Computed properties of ZrTi3Al2B2 (P3m1)

ZrTi3Al2B2 was derived from ZrTi3Al2C2 (P3m1; itself made from Ti2AlC by substitution) by replacing C by B.

PBEsol: plane-wave DFT, gave the structure
MACE-MPA-0: machine-learned potential, relaxed for itself

Computing times, on virtual CPUs of a shared Intel Xeon (Granite Rapids) server
Method | k-points | One run
PBEsol | 13×13×3 | 52 s on 1 CPU
r2SCAN | 13×13×3 | 38 s on 1 CPU
MACE-MPA-0 | n/a | under 1 s on 1 CPU
One run is the wall time to compute the 8-atom cell from scratch, at fixed geometry with those k-points, plus any analysis of its bands, orbitals and charges, which differs between methods.

The resistivity is only the part that phonons cause in a perfect, ordered crystal, by the Boltzmann equation with harmonic phonons and no thermal expansion. In tests, half of 39 compounds measured 1.2 to 2 times PBEsol's, in part from their defects. A third measured more, carbides often several times as much, and a few somewhat less. With a mean free path under about 3 nm a real metal's resistivity begins to saturate. That is left out, and may be why PBEsol puts titanium's and vanadium's about 25% high. The mean over directions is the inverse of the mean conductivity, and is near a polycrystal's value.

data_ZrTi3Al2B2
_symmetry_space_group_name_H-M 'P3m1'
_symmetry_Int_Tables_number 156
_cell_length_a 3.189
_cell_length_b 3.189
_cell_length_c 14.166
_cell_angle_alpha 90
_cell_angle_beta 90
_cell_angle_gamma 120
loop_
_atom_site_label
_atom_site_fract_x
_atom_site_fract_y
_atom_site_fract_z
B1 0.6667 0.3333 0.0118
B2 0.6667 0.3333 0.4967
Al1 0 0 0.7395
Al2 0.3333 0.6667 0.2534
Ti1 0 0 0.0937
Ti2 0.3333 0.6667 0.5801
Ti3 0 0 0.4128
Zr1 0.3333 0.6667 0.9119

Formation energy (eV/atom): PBEsol gives −0.334, MACE-MPA-0 gives −0.374
Volume per atom (Å³): PBEsol gives 15.59, MACE-MPA-0 gives 15.49
Resistivity from phonons at 300 K (mean over directions), in μΩ cm: PBEsol gives 60.3
Bulk modulus (GPa): PBEsol gives 109, MACE-MPA-0 gives 99

It has no band gap in PBEsol.

At 0 K, PBEsol finds no imaginary vibration in a supercell of 144 atoms.